Crystal record: Na4VSiF12 (R-3m)

Na4VSiF12 was modelled from Na4MnSiF12 (R-3m; itself made from K2MnF6 by substitution) by replacing Mn by V.

We optimised the atoms and lattice with plane-wave PBEsol in GPAW, keeping the symmetry. For comparison we relaxed it with the machine-learned potential MACE-MPA-0.

Computing times, on virtual CPUs of a shared server
Method | k-points | One run
PBEsol (GPAW) | 7×7×7 | 7 min on 8 CPUs
MACE-MPA-0 | n/a | under 1 s on 1 CPU
One run is the wall time to compute the 18-atom cell from scratch, at fixed geometry with those k-points, plus any analysis of its bands, orbitals and charges, which differs between methods.

A machine-learned potential finds that this structure, once disturbed, distorts and gains at least 70 meV per atom. The density of states is a broadened average over interpolated bands, and can be 20% or more from the value at the Fermi level itself. The orbitals' densities at the program's own Fermi level add up to more than the PBEsol density of states. Two such values in three are over 10% too low, and some by half. PBEsol often misses the gap of magnetic compounds like this one. The spins were started parallel, and another order may lie lower.

The crystal is trigonal (R-3m). Its primitive cell in fractional coordinates:
a, b, c = 5.393, 5.393, 9.376 Å; α, β, γ = 90°, 106.71°, 60°
F 0.2238 0.6124 0.6113
F 0.2238 0.1638 0.6113
F 0.7588 0.3611 0.8787
F 0.7588 0.8801 0.8787
F 0.2398 0.8801 0.8787
F 0.7751 0.6124 0.6113
F 0.2412 0.1199 0.1213
F 0.2412 0.6389 0.1213
F 0.7762 0.8362 0.3887
F 0.7762 0.3876 0.3887
F 0.2249 0.3876 0.3887
F 0.7602 0.1199 0.1213
Na 0.2447 0.3776 0.8671
Na 0.7468 0.1266 0.6202
Na 0.2532 0.8734 0.3798
Na 0.7553 0.6224 0.1329
Si 0 0.5 0.5
V 0 0 0

At 0 K, MACE-MPA-0 finds it unstable, with imaginary vibration at the zone centre (down to 124i cm⁻¹).

Property | Method and value
Formation energy (eV/atom) | PBEsol gives −2.886
Spin moment per atom (μB) | PBEsol gives 0.06
Volume per atom (Å³) | PBEsol gives 12.37, MACE-MPA-0 gives 13.55
Density of states within 0.4 eV of E_F (states/eV per atom) | PBEsol gives 0.21

It has no band gap in PBEsol, and the states at the Fermi level are mainly V d.